Relaxed structures: PtS2

In PtS2, every Pt atom was replaced by Hf or Ta. Each began in the structure of PtS2, and the atoms and the lattice relaxed within its symmetry.

PtS2 (P-3m1), relaxed in BEEF-vdW (VASP) (doubtful: it relaxed to a cell whose proportions differ from the given one's by over 8%):
{"group": "P-3m1", "cell": {"a": 3.58, "c": 5.836}, "sites": [["Pt", "1a", 0, 0, 0], ["S", "2d", "1/3", "2/3", 0.7866]]}

PtS2 (P-3m1), relaxed in optB88-vdW (SIESTA):
{"group": "P-3m1", "cell": {"a": 3.595, "c": 5.107}, "sites": [["Pt", "1a", 0, 0, 0], ["S", "2d", "1/3", "2/3", 0.7528]]}

HfS2 (P-3m1), relaxed in r2SCAN+D3(BJ) (VASP):
{"group": "P-3m1", "cell": {"a": 3.62, "c": 5.864}, "sites": [["Hf", "1a", 0, 0, 0], ["S", "2d", "1/3", "2/3", 0.7556]]}

HfS2 (P-3m1), relaxed in BEEF-vdW (VASP):
{"group": "P-3m1", "cell": {"a": 3.651, "c": 6.277}, "sites": [["Hf", "1a", 0, 0, 0], ["S", "2d", "1/3", "2/3", 0.77]]}

HfS2 (P-3m1), relaxed in optB88-vdW (SIESTA):
{"group": "P-3m1", "cell": {"a": 3.639, "c": 5.856}, "sites": [["Hf", "1a", 0, 0, 0], ["S", "2d", "1/3", "2/3", 0.7516]]}

TaS2 (P-3m1), relaxed in optB88-vdW (SIESTA):
{"group": "P-3m1", "cell": {"a": 3.391, "c": 5.912}, "sites": [["S", "2d", "1/3", "2/3", 0.7406], ["Ta", "1a", 0, 0, 0]]}

HfS2 (P-3m1), held on the lattice of PtS2, relaxed in r2SCAN+D3(BJ) (VASP):
{"group": "P-3m1", "cell": {"a": 3.552, "c": 5.08}, "sites": [["Hf", "1a", 0, 0, 0], ["S", "2d", "1/3", "2/3", 0.7245]]}

HfS2 (P-3m1), held on the lattice of PtS2, relaxed in rev-vdW-DF2 (VASP):
{"group": "P-3m1", "cell": {"a": 3.587, "c": 4.881}, "sites": [["Hf", "1a", 0, 0, 0], ["S", "2d", "1/3", "2/3", 0.7186]]}

HfS2 (P-3m1), held on the lattice of PtS2, relaxed in BEEF-vdW (VASP) (doubtful: it relaxed to a cell whose proportions differ from the given one's by over 8%):
{"group": "P-3m1", "cell": {"a": 3.58, "c": 5.836}, "sites": [["Hf", "1a", 0, 0, 0], ["S", "2d", "1/3", "2/3", 0.7489]]}

HfS2 (P-3m1), held on the lattice of PtS2, relaxed in optB88-vdW (SIESTA):
{"group": "P-3m1", "cell": {"a": 3.595, "c": 5.109}, "sites": [["Hf", "1a", 0, 0, 0], ["S", "2d", "1/3", "2/3", 0.7236]]}
